Relaxed structures: Zr2RuGe2

A uniaxial stress strained Zr2RuGe2 along [110]. Positive strain is tensile. Indices refer to the conventional cell of the ordered crystal (P4/mbm). The atoms and the rest of the lattice relaxed, so that the only stress is the imposed one.

Zr2RuGe2 (P4/mbm), relaxed in HSEsol:
{"group": "P4/mbm", "cell": {"a": 6.398, "c": 4.135}, "sites": [["Ge", "4h", 0.1382, 0.3618, 0.5], ["Ru", "2b", 0, 0, 0.5], ["Zr", "4g", 0.1728, 0.6728, 0]]}

Zr2RuGe2 (P4/mbm), -1% uniaxial strain along [110], relaxed in r2SCAN:
{"group": "Cmmm", "cell": {"a": 9.064, "b": 9.17, "c": 4.184}, "sites": [["Ge", "4h", 0.1381, 0, 0.5], ["Ge", "4j", 0, 0.3624, 0.5], ["Ru", "4f", 0.25, 0.25, 0.5], ["Zr", "4g", 0.1726, 0.5, 0], ["Zr", "4i", 0, 0.1732, 0]]}

Zr2RuGe2 (P4/mbm), -1% uniaxial strain along [110], relaxed in PBEsol:
{"group": "Cmmm", "cell": {"a": 9.02, "b": 9.125, "c": 4.135}, "sites": [["Ge", "4h", 0.1383, 0, 0.5], ["Ge", "4j", 0, 0.3623, 0.5], ["Ru", "4f", 0.25, 0.25, 0.5], ["Zr", "4g", 0.1721, 0.5, 0], ["Zr", "4i", 0, 0.1727, 0]]}

Zr2RuGe2 (P4/mbm), -1% uniaxial strain along [110], relaxed in r2SCAN+SOC:
{"group": "Cmmm", "cell": {"a": 9.063, "b": 9.17, "c": 4.184}, "sites": [["Ge", "4h", 0.1381, 0, 0.5], ["Ge", "4j", 0, 0.3624, 0.5], ["Ru", "4f", 0.25, 0.25, 0.5], ["Zr", "4g", 0.1726, 0.5, 0], ["Zr", "4i", 0, 0.1733, 0]]}

Zr2RuGe2 (P4/mbm), -1% uniaxial strain along [110], relaxed in HSE06:
{"group": "Cmmm", "cell": {"a": 9.019, "b": 9.126, "c": 4.182}, "sites": [["Ge", "4h", 0.1387, 0, 0.5], ["Ge", "4j", 0, 0.3618, 0.5], ["Ru", "4f", 0.25, 0.25, 0.5], ["Zr", "4g", 0.1727, 0.5, 0], ["Zr", "4i", 0, 0.1734, 0]]}

Zr2RuGe2 (P4/mbm), -1% uniaxial strain along [110], relaxed in HSEsol:
{"group": "Cmmm", "cell": {"a": 8.957, "b": 9.064, "c": 4.149}, "sites": [["Ge", "4h", 0.1385, 0, 0.5], ["Ge", "4j", 0, 0.362, 0.5], ["Ru", "4f", 0.25, 0.25, 0.5], ["Zr", "4g", 0.1727, 0.5, 0], ["Zr", "4i", 0, 0.1734, 0]]}

Zr2RuGe2 (P4/mbm), -0.5% uniaxial strain along [110], relaxed in r2SCAN:
{"group": "Cmmm", "cell": {"a": 9.11, "b": 9.163, "c": 4.176}, "sites": [["Ge", "4h", 0.138, 0, 0.5], ["Ge", "4j", 0, 0.3622, 0.5], ["Ru", "4f", 0.25, 0.25, 0.5], ["Zr", "4g", 0.1726, 0.5, 0], ["Zr", "4i", 0, 0.1729, 0]]}

Zr2RuGe2 (P4/mbm), -0.5% uniaxial strain along [110], relaxed in PBEsol:
{"group": "Cmmm", "cell": {"a": 9.065, "b": 9.118, "c": 4.127}, "sites": [["Ge", "4h", 0.1381, 0, 0.5], ["Ge", "4j", 0, 0.3621, 0.5], ["Ru", "4f", 0.25, 0.25, 0.5], ["Zr", "4g", 0.1722, 0.5, 0], ["Zr", "4i", 0, 0.1725, 0]]}

Zr2RuGe2 (P4/mbm), -0.5% uniaxial strain along [110], relaxed in r2SCAN+SOC:
{"group": "Cmmm", "cell": {"a": 9.109, "b": 9.162, "c": 4.176}, "sites": [["Ge", "4h", 0.138, 0, 0.5], ["Ge", "4j", 0, 0.3622, 0.5], ["Ru", "4f", 0.25, 0.25, 0.5], ["Zr", "4g", 0.1727, 0.5, 0], ["Zr", "4i", 0, 0.173, 0]]}

Zr2RuGe2 (P4/mbm), -0.5% uniaxial strain along [110], relaxed in HSE06:
{"group": "Cmmm", "cell": {"a": 9.064, "b": 9.118, "c": 4.175}, "sites": [["Ge", "4h", 0.1386, 0, 0.5], ["Ge", "4j", 0, 0.3617, 0.5], ["Ru", "4f", 0.25, 0.25, 0.5], ["Zr", "4g", 0.1727, 0.5, 0], ["Zr", "4i", 0, 0.1731, 0]]}

Zr2RuGe2 (P4/mbm), -0.5% uniaxial strain along [110], relaxed in HSEsol:
{"group": "Cmmm", "cell": {"a": 9.003, "b": 9.056, "c": 4.142}, "sites": [["Ge", "4h", 0.1384, 0, 0.5], ["Ge", "4j", 0, 0.3619, 0.5], ["Ru", "4f", 0.25, 0.25, 0.5], ["Zr", "4g", 0.1728, 0.5, 0], ["Zr", "4i", 0, 0.1731, 0]]}

Zr2RuGe2 (P4/mbm), +0.5% uniaxial strain along [110], relaxed in r2SCAN:
{"group": "Cmmm", "cell": {"a": 9.149, "b": 9.201, "c": 4.161}, "sites": [["Ge", "4h", 0.138, 0.5, 0.5], ["Ge", "4j", 0, 0.1378, 0.5], ["Ru", "4f", 0.25, 0.25, 0.5], ["Zr", "4g", 0.1724, 0, 0], ["Zr", "4i", 0, 0.3273, 0]]}

Zr2RuGe2 (P4/mbm), +0.5% uniaxial strain along [110], relaxed in PBEsol:
{"group": "Cmmm", "cell": {"a": 9.105, "b": 9.157, "c": 4.11}, "sites": [["Ge", "4h", 0.1381, 0.5, 0.5], ["Ge", "4j", 0, 0.1379, 0.5], ["Ru", "4f", 0.25, 0.25, 0.5], ["Zr", "4g", 0.1719, 0, 0], ["Zr", "4i", 0, 0.3277, 0]]}

Zr2RuGe2 (P4/mbm), +0.5% uniaxial strain along [110], relaxed in r2SCAN+SOC:
{"group": "Cmmm", "cell": {"a": 9.148, "b": 9.201, "c": 4.161}, "sites": [["Ge", "4h", 0.138, 0.5, 0.5], ["Ge", "4j", 0, 0.1378, 0.5], ["Ru", "4f", 0.25, 0.25, 0.5], ["Zr", "4g", 0.1725, 0, 0], ["Zr", "4i", 0, 0.3272, 0]]}

Zr2RuGe2 (P4/mbm), +0.5% uniaxial strain along [110], relaxed in HSE06:
{"group": "Cmmm", "cell": {"a": 9.102, "b": 9.155, "c": 4.161}, "sites": [["Ge", "4h", 0.1385, 0.5, 0.5], ["Ge", "4j", 0, 0.1383, 0.5], ["Ru", "4f", 0.25, 0.25, 0.5], ["Zr", "4g", 0.1726, 0, 0], ["Zr", "4i", 0, 0.3271, 0]]}

Zr2RuGe2 (P4/mbm), +0.5% uniaxial strain along [110], relaxed in HSEsol:
{"group": "Cmmm", "cell": {"a": 9.041, "b": 9.093, "c": 4.128}, "sites": [["Ge", "4h", 0.1383, 0.5, 0.5], ["Ge", "4j", 0, 0.1381, 0.5], ["Ru", "4f", 0.25, 0.25, 0.5], ["Zr", "4g", 0.1726, 0, 0], ["Zr", "4i", 0, 0.3271, 0]]}

Zr2RuGe2 (P4/mbm), +1% uniaxial strain along [110], relaxed in r2SCAN:
{"group": "Cmmm", "cell": {"a": 9.142, "b": 9.247, "c": 4.153}, "sites": [["Ge", "4h", 0.1381, 0.5, 0.5], ["Ge", "4j", 0, 0.1377, 0.5], ["Ru", "4f", 0.25, 0.25, 0.5], ["Zr", "4g", 0.1722, 0, 0], ["Zr", "4i", 0, 0.3272, 0]]}

Zr2RuGe2 (P4/mbm), +1% uniaxial strain along [110], relaxed in PBEsol:
{"group": "Cmmm", "cell": {"a": 9.099, "b": 9.202, "c": 4.102}, "sites": [["Ge", "4h", 0.1382, 0.5, 0.5], ["Ge", "4j", 0, 0.1378, 0.5], ["Ru", "4f", 0.25, 0.25, 0.5], ["Zr", "4g", 0.1717, 0, 0], ["Zr", "4i", 0, 0.3277, 0]]}

Zr2RuGe2 (P4/mbm), +1% uniaxial strain along [110], relaxed in r2SCAN+SOC:
{"group": "Cmmm", "cell": {"a": 9.142, "b": 9.246, "c": 4.153}, "sites": [["Ge", "4h", 0.138, 0.5, 0.5], ["Ge", "4j", 0, 0.1377, 0.5], ["Ru", "4f", 0.25, 0.25, 0.5], ["Zr", "4g", 0.1722, 0, 0], ["Zr", "4i", 0, 0.3271, 0]]}

Zr2RuGe2 (P4/mbm), +1% uniaxial strain along [110], relaxed in HSE06:
{"group": "Cmmm", "cell": {"a": 9.095, "b": 9.201, "c": 4.153}, "sites": [["Ge", "4h", 0.1386, 0.5, 0.5], ["Ge", "4j", 0, 0.1382, 0.5], ["Ru", "4f", 0.25, 0.25, 0.5], ["Zr", "4g", 0.1723, 0, 0], ["Zr", "4i", 0, 0.327, 0]]}

Zr2RuGe2 (P4/mbm), +1% uniaxial strain along [110], relaxed in HSEsol:
{"group": "Cmmm", "cell": {"a": 9.034, "b": 9.138, "c": 4.12}, "sites": [["Ge", "4h", 0.1384, 0.5, 0.5], ["Ge", "4j", 0, 0.138, 0.5], ["Ru", "4f", 0.25, 0.25, 0.5], ["Zr", "4g", 0.1723, 0, 0], ["Zr", "4i", 0, 0.327, 0]]}

Zr2RuGe2 (P4/mbm), +1% uniaxial strain along [110], other dimensions held, relaxed in r2SCAN:
{"group": "Cmmm", "cell": {"a": 9.155, "b": 9.247, "c": 4.168}, "sites": [["Ge", "4h", 0.1382, 0.5, 0.5], ["Ge", "4j", 0, 0.1379, 0.5], ["Ru", "4f", 0.25, 0.25, 0.5], ["Zr", "4g", 0.1722, 0, 0], ["Zr", "4i", 0, 0.3272, 0]]}

Zr2RuGe2 (P4/mbm), +1% uniaxial strain along [110], other dimensions held, relaxed in PBEsol:
{"group": "Cmmm", "cell": {"a": 9.111, "b": 9.202, "c": 4.119}, "sites": [["Ge", "4h", 0.1383, 0.5, 0.5], ["Ge", "4j", 0, 0.138, 0.5], ["Ru", "4f", 0.25, 0.25, 0.5], ["Zr", "4g", 0.1718, 0, 0], ["Zr", "4i", 0, 0.3277, 0]]}

Zr2RuGe2 (P4/mbm), +1% uniaxial strain along [110], other dimensions held, relaxed in r2SCAN+SOC:
{"group": "Cmmm", "cell": {"a": 9.155, "b": 9.246, "c": 4.169}, "sites": [["Ge", "4h", 0.1382, 0.5, 0.5], ["Ge", "4j", 0, 0.1379, 0.5], ["Ru", "4f", 0.25, 0.25, 0.5], ["Zr", "4g", 0.1723, 0, 0], ["Zr", "4i", 0, 0.3271, 0]]}

Zr2RuGe2 (P4/mbm), +1% uniaxial strain along [110], other dimensions held, relaxed in HSE06:
{"group": "Cmmm", "cell": {"a": 9.11, "b": 9.201, "c": 4.168}, "sites": [["Ge", "4h", 0.1387, 0.5, 0.5], ["Ge", "4j", 0, 0.1384, 0.5], ["Ru", "4f", 0.25, 0.25, 0.5], ["Zr", "4g", 0.1724, 0, 0], ["Zr", "4i", 0, 0.327, 0]]}

Zr2RuGe2 (P4/mbm), +1% uniaxial strain along [110], other dimensions held, relaxed in HSEsol:
{"group": "Cmmm", "cell": {"a": 9.048, "b": 9.138, "c": 4.135}, "sites": [["Ge", "4h", 0.1385, 0.5, 0.5], ["Ge", "4j", 0, 0.1382, 0.5], ["Ru", "4f", 0.25, 0.25, 0.5], ["Zr", "4g", 0.1724, 0, 0], ["Zr", "4i", 0, 0.327, 0]]}
